Computed properties of Nb3C2 (Cmcm)

Nb3C2 was built from Cr3C2 (Cmcm) by replacing Cr by Nb.

PBEsol: plane-wave DFT (our DFT code), gave the structure
HSE06: hybrid DFT (our DFT code), relaxed for itself
SevenNet-l3i5: machine-learned potential, relaxed for itself
HISS: hybrid DFT (our DFT code), relaxed for itself

Computing times, on virtual CPUs of a shared AMD EPYC server
Method | k-points | One run
PBEsol (our DFT code) | 12×12×5 | 56 s on 1 CPU
r2SCAN (VASP) | 12×12×5 | not given
HSE06 (our DFT code) | 11×11×5 | 39 s on 12 CPUs
HISS (our DFT code) | 11×11×5 | 38 s on 12 CPUs
SevenNet-l3i5 | n/a | under 1 s on 1 CPU
One run is the wall time to compute the 10-atom cell from scratch, at fixed geometry with those k-points, plus any analysis of its bands, orbitals and charges, which differs between methods.

A machine-learned potential finds that this structure, once disturbed, distorts and gains at least 13 meV per atom. The formation energy's elemental references include diamond-cubic C. HSE06 tends to make a metal's bands too wide and its moments too large, so a GGA is often nearer to measurement. HISS tends to make a metal's bands too wide and its moments too large, so a GGA is often nearer to measurement. HISS is a doubly range-separated hybrid on PBE, with exact exchange only at middle range. The density of states is a broadened average over interpolated bands, and can be 20% or more from the value at the Fermi level itself.

data_Nb3C2
_symmetry_space_group_name_H-M 'Cmcm'
_symmetry_Int_Tables_number 63
_cell_length_a 3.127
_cell_length_b 10.141
_cell_length_c 7.783
_cell_angle_alpha 90
_cell_angle_beta 90
_cell_angle_gamma 90
loop_
_atom_site_label
_atom_site_fract_x
_atom_site_fract_y
_atom_site_fract_z
C1 0 0 0
C2 0 0.2593 0.25
Nb1 0 0.0892 0.75
Nb2 0 0.6384 0.0723

Property | Method and value
Formation energy (eV/atom) | PBEsol gives −0.522, HSE06 gives −0.585, SevenNet-l3i5 gives −0.394
Volume per atom (Å³) | PBEsol gives 12.34, HSE06 gives 12.39, SevenNet-l3i5 gives 12.84, HISS gives 12.30
Density of states at E_F (states/eV per atom) | PBEsol gives 0.40, HSE06 gives 0.32, HISS gives 0.30

It has no band gap in PBEsol, and the states at the Fermi level are mainly Nb d. It has none in HSE06 or HISS either.

At 0 K, SevenNet-l3i5 finds it unstable, with imaginary vibration at the zone centre (down to 192i cm⁻¹).